Computed properties of Hf3Ge3S2Se10 (Cm)

This crystal was derived from Zr3SSe5 (P31m; itself made from ZrSe2 by substitution) by replacing 50% of the Zr by Hf in an ordered pattern, then replacing Zr by Ge.

How was it computed?
VASP relaxed the cell in r2SCAN+D3(BJ), with PBE PAW potentials (S, Ge_d, Se, Hf_pv), a 500 eV cutoff, Gaussian smearing of 0.1 eV. A copy was also relaxed with rev-vdW-DF2 (VASP).

Computing times, on virtual CPUs of a shared Intel Xeon server
Method | k-points | One run
r2SCAN+D3(BJ) (VASP) | 6×6×6 | 7.7 min on 16 CPUs
rev-vdW-DF2 (VASP) | 6×6×6 | 5 min on 16 CPUs
One run is the wall time to compute the 18-atom cell from scratch, at fixed geometry with those k-points, plus any analysis of its bands, orbitals and charges, which differs between methods.

The formation energy's elemental references include the S8 molecule. The density of states is a broadened average over interpolated bands, and can be 20% or more from the value at the Fermi level itself.

Where are the atoms?
data_Hf3Ge3S2Se10
_symmetry_space_group_name_H-M 'Cm'
_symmetry_Int_Tables_number 8
_cell_length_a 14.016
_cell_length_b 10.767
_cell_length_c 6.581
_cell_angle_alpha 90
_cell_angle_beta 116.11
_cell_angle_gamma 90
loop_
_atom_site_label
_atom_site_fract_x
_atom_site_fract_y
_atom_site_fract_z
S1 0.098 0 0.1181
S2 0.6328 0 0.6657
Se1 0.3748 0.3335 0.6929
Se2 0.3834 0.1671 0.2273
Se3 0.1088 0.3318 0.137
Se4 0.1444 0.1677 0.6692
Se5 0.3748 0 0.6969
Se6 0.8868 0 0.229
Hf1 0.0199 0.3353 0.6778
Ge1 0.4747 0.3355 0.0961
Hf2 0.0223 0 0.6888
Ge2 0.4734 0 0.1009

What does the calculation predict?
Property | r2SCAN+D3(BJ) | rev-vdW-DF2
Formation energy (eV/atom) | −0.850 | −0.734
Volume per atom (Å³) | 24.77 | 24.51
Density of states within 0.4 eV of E_F (states/eV per atom) | 0.13 | 0.27

It has no band gap in r2SCAN+D3(BJ), and the states at the Fermi level are mainly Se p.